Relaxed structures: RhPt2Bi4

One point defect at a time was put into RhPt2Bi4: Bi-on-Rh antisite; Bi vacancy (5-fold site); Rh-on-Bi antisite (5-fold site). The perfect cell has 28 atoms. Its lattice was held, and the atoms relaxed.

RhPt2Bi4 (C2/m), relaxed in PBEsol:
{"group": "C2/m", "cell": {"a": 13.149, "b": 4.17, "c": 7.059, "beta": 121.01}, "sites": [["Bi", "4i", 0.116, 0, 0.46], ["Bi", "4i", 0.1252, 0.5, 0.9612], ["Pt", "4i", 0.2463, 0.5, 0.7327], ["Rh", "2a", 0, 0, 0]]}

A neutral Bi-on-Rh antisite in RhPt2Bi4 (C2/m), 28-atom cell, relaxed in r2SCAN:
{"group": "C2/m", "cell": {"a": 14.215, "b": 8.368, "c": 13.278, "beta": 120.77}, "sites": [["Bi", "2a", 0, 0, 0], ["Bi", "4i", 0.0226, 0, 0.3766], ["Bi", "4i", 0.0242, 0.5, 0.3828], ["Bi", "4i", 0.2311, 0.5, 0.119], ["Bi", "4i", 0.2491, 0.5, 0.8697], ["Bi", "8j", 0.0139, 0.271, 0.8585], ["Bi", "8j", 0.2272, 0.2522, 0.6115], ["Pt", "4i", 0.1399, 0, 0.2594], ["Pt", "4i", 0.143, 0.5, 0.2636], ["Pt", "8j", 0.1306, 0.2447, 0.7473], ["Rh", "2b", 0, 0.5, 0], ["Rh", "4h", 0, 0.2472, 0.5]]}

A neutral Bi-on-Rh antisite in RhPt2Bi4 (C2/m), 28-atom cell, relaxed in PBEsol:
{"group": "C2/m", "cell": {"a": 14.118, "b": 8.339, "c": 13.149, "beta": 121.01}, "sites": [["Bi", "2a", 0, 0, 0], ["Bi", "4i", 0.024, 0, 0.3774], ["Bi", "4i", 0.0251, 0.5, 0.3831], ["Bi", "4i", 0.2306, 0.5, 0.1165], ["Bi", "4i", 0.2487, 0.5, 0.872], ["Bi", "8j", 0.0155, 0.2712, 0.8594], ["Bi", "8j", 0.2276, 0.2525, 0.6103], ["Pt", "4i", 0.1394, 0, 0.2581], ["Pt", "4i", 0.1431, 0.5, 0.2627], ["Pt", "8j", 0.1312, 0.2439, 0.7469], ["Rh", "2b", 0, 0.5, 0], ["Rh", "4h", 0, 0.2471, 0.5]]}

A neutral Bi vacancy (5-fold site) in RhPt2Bi4 (C2/m), 28-atom cell, relaxed in r2SCAN:
27
Lattice="-3.6511 4.1842 6.0982 -3.6511 -4.1842 6.0982 9.6265 -4.1842 6.1313" pbc="T T T"
Rh 0.011 0 0.05
Bi -0.076 0 2.9
Bi 3.081 -2.129 3.3
Pt 0.596 -2.161 4.504
Bi -1.803 -2.073 5.899
Bi -1.803 2.073 5.899
Rh 3.052 -2.193 6.07
Bi 1.178 -4.184 6.357
Pt 5.399 -2.064 7.748
Pt -1.267 -4.184 7.757
Pt -1.378 0 7.768
Bi 2.857 -2.075 8.87
Bi -3.83 0 8.908
Bi 6.066 -4.184 9.416
Bi -0.57 -2.055 9.399
Pt 3.524 -4.184 10.574
Pt -3.055 -2.024 10.602
Pt 3.62 0 10.57
Bi 1.059 -4.184 11.966
Bi 1.2 0 11.995
Rh 5.968 -4.184 12.181
Rh -0.6 -1.991 12.168
Bi 4.185 -6.264 12.439
Bi 4.185 -2.105 12.439
Pt 1.748 -2.121 13.846
Bi -0.794 -2.109 14.968
Bi 2.454 -4.184 15.551

A neutral Bi vacancy (5-fold site) in RhPt2Bi4 (C2/m), 28-atom cell, relaxed in PBEsol:
27
Lattice="-3.6338 4.1696 6.0519 -3.6338 -4.1696 6.0519 9.5153 -4.1696 6.0455" pbc="T T T"
Rh 0.005 0 0.052
Bi -0.11 0 2.88
Bi 3.068 -2.124 3.251
Pt 0.594 -2.143 4.469
Bi -1.804 -2.067 5.833
Bi -1.804 2.067 5.833
Rh 2.991 -2.172 6.005
Bi 1.146 -4.17 6.315
Pt -1.288 -4.17 7.687
Pt 5.315 -2.055 7.659
Pt -1.378 0 7.687
Bi 2.78 -2.07 8.78
Bi -3.825 0 8.841
Bi 6.004 -4.17 9.305
Bi -0.565 -2.045 9.303
Pt 3.467 -4.17 10.468
Pt -3.04 -2.027 10.521
Pt 3.557 0 10.459
Bi 1.01 -4.17 11.838
Bi 1.146 0 11.867
Rh 5.874 -4.17 12.053
Rh -0.643 -1.998 12.057
Bi 4.105 -6.243 12.323
Bi 4.105 -2.096 12.323
Pt 1.681 -2.114 13.711
Bi -0.854 -2.1 14.832
Bi 2.411 -4.17 15.399

A neutral Rh-on-Bi antisite (5-fold site) in RhPt2Bi4 (C2/m), 28-atom cell, relaxed in r2SCAN:
28
Lattice="-3.6511 4.1842 6.0982 -3.6511 -4.1842 6.0982 9.6265 -4.1842 6.1313" pbc="T T T"
Rh -0.01 0 0.022
Bi -0.119 0 2.859
Bi 3.114 -2.097 3.277
Pt 0.649 -2.033 4.558
Bi -1.801 -2.06 5.869
Bi -1.801 2.06 5.869
Rh 2.944 -2.069 6.119
Rh 1.144 0 6.22
Bi 1.164 -4.184 6.363
Pt -1.068 0 7.643
Pt -1.303 -4.184 7.711
Pt 5.354 -2.091 7.753
Bi 2.818 -2.041 8.895
Bi -3.561 0 8.944
Bi 6.048 -4.184 9.436
Bi -0.537 -2.088 9.375
Pt 3.522 -4.184 10.575
Pt 3.596 0 10.612
Pt -3.002 -2.151 10.656
Bi 1.057 -4.184 11.995
Bi 1.098 0 11.988
Rh 5.961 -4.184 12.248
Rh -0.707 -2.115 12.217
Bi 4.156 -6.265 12.456
Bi 4.156 -2.104 12.456
Pt 1.703 -2.093 13.852
Bi -0.833 -2.143 14.993
Bi 2.45 -4.184 15.527

A neutral Rh-on-Bi antisite (5-fold site) in RhPt2Bi4 (C2/m), 28-atom cell, relaxed in PBEsol:
28
Lattice="-3.6338 4.1696 6.0519 -3.6338 -4.1696 6.0519 9.5153 -4.1696 6.0455" pbc="T T T"
Rh -0.014 0 0.025
Bi -0.153 0 2.837
Bi 3.086 -2.093 3.233
Pt 0.63 -2.021 4.523
Bi -1.815 -2.059 5.802
Bi -1.815 2.059 5.802
Rh 2.899 -2.055 6.05
Rh -3.647 0 6.083
Rh 1.139 0 6.176
Bi 1.135 -4.17 6.318
Pt -1.321 -4.17 7.644
Pt -1.077 0 7.557
Pt 5.271 -2.085 7.666
Bi 2.739 -2.027 8.803
Bi -3.566 0 8.878
Bi 5.985 -4.17 9.329
Bi -0.548 -2.076 9.285
Pt 3.47 -4.17 10.464
Pt 3.543 0 10.502
Pt -3.004 -2.148 10.575
Bi 1.019 -4.17 11.864
Bi 1.052 0 11.854
Rh -0.735 -2.115 12.102
Bi 4.077 -6.241 12.34
Bi 4.077 -2.098 12.34
Pt 1.637 -2.085 13.718
Bi -0.895 -2.143 14.855
Bi 2.417 -4.17 15.369
